Relaxed structures: Ir2Sn3

Films of Ir2Sn3 were cut with (100) or (110) faces. Each has the bulk's composition, and bare surfaces. The in-plane lattice was held at the bulk's, and all atoms relaxed.

The (100) surface of Ir2Sn3 (C2/c), 9.9 Å film, relaxed in r2SCAN:
20
Lattice="7.2028 0 0 0 6.0978 0 0 0 21.667" pbc="T T F"
Sn 4.471 2.77 6.628
Sn 0.869 3.327 6.628
Ir 6.49 1.669 7.838
Ir 2.889 4.429 7.838
Sn 1.584 0.574 8.27
Sn 5.185 5.524 8.27
Ir 3.828 1.616 9.061
Ir 0.227 4.482 9.061
Sn 6.095 2.572 10.245
Sn 2.493 3.525 10.245
Sn 3.723 0.477 11.422
Sn 0.122 5.621 11.422
Ir 5.99 1.433 12.606
Ir 2.389 4.665 12.606
Sn 1.031 2.475 13.397
Sn 4.633 3.623 13.397
Ir 3.328 1.38 13.829
Ir 6.929 4.717 13.829
Sn 5.347 0.279 15.039
Sn 1.746 5.819 15.039

The (100) surface of Ir2Sn3 (C2/c), 9.9 Å film, relaxed in PBEsol:
20
Lattice="7.1837 0 0 0 6.007 0 0 0 21.667" pbc="T T F"
Sn 4.525 2.743 6.6
Sn 0.933 3.264 6.6
Ir 6.513 1.683 7.899
Ir 2.921 4.324 7.899
Sn 1.623 0.568 8.263
Sn 5.215 5.439 8.263
Ir 3.864 1.631 9.032
Ir 0.272 4.376 9.032
Sn 6.057 2.581 10.308
Sn 2.465 3.426 10.308
Sn 3.735 0.423 11.359
Sn 0.143 5.584 11.359
Ir 5.928 1.373 12.635
Ir 2.336 4.634 12.635
Sn 0.985 2.436 13.404
Sn 4.577 3.571 13.404
Ir 3.279 1.32 13.768
Ir 6.871 4.687 13.768
Sn 5.267 0.261 15.067
Sn 1.675 5.746 15.067

The (110) surface of Ir2Sn3 (C2/c), 10.3 Å film, relaxed in r2SCAN:
20
Lattice="6.6895 0.0017 0 -3.1352 6.263 0 0 0 22.1825" pbc="T T F"
Sn 1.08 5.548 6.681
Sn 3.343 3.028 7.169
Ir -1 4.151 7.201
Ir 5.407 1.339 7.746
Sn 1.031 0.13 7.773
Sn 0.347 3.021 9.075
Ir 2.587 1.734 9.359
Sn 4.764 0.196 9.944
Ir -0.776 5.188 10.049
Sn 3.775 3.748 10.551
Sn 1.404 0.852 11.632
Ir 2.82 5.676 12.133
Sn 0.415 4.404 12.239
Ir 2.592 2.866 12.824
Sn 4.832 1.579 13.107
Ir -0.228 3.261 14.436
Sn 4.148 4.47 14.41
Ir 6.179 0.449 14.981
Sn 1.836 1.572 15.014
Sn 0.964 5.315 15.502

The (110) surface of Ir2Sn3 (C2/c), 10.3 Å film, relaxed in PBEsol:
20
Lattice="6.6444 0 0 -3.1156 6.2572 0 0 0 22.1825" pbc="T T F"
Sn 0.948 5.575 6.844
Sn 3.143 3.13 7.179
Ir -1.114 4.14 7.342
Sn 0.899 0.173 7.758
Ir 5.249 1.442 7.8
Sn 0.326 2.988 9.161
Ir 2.568 1.691 9.331
Sn 4.748 0.181 9.98
Ir -0.793 5.208 10.025
Sn 3.729 3.725 10.528
Sn 1.414 0.869 11.654
Sn 0.395 4.413 12.202
Ir 2.82 5.643 12.158
Ir 2.575 2.903 12.852
Sn 4.817 1.606 13.022
Ir -0.106 3.152 14.383
Sn 4.244 4.421 14.425
Ir 6.257 0.454 14.841
Sn 2 1.464 15.004
Sn 1.079 5.276 15.338
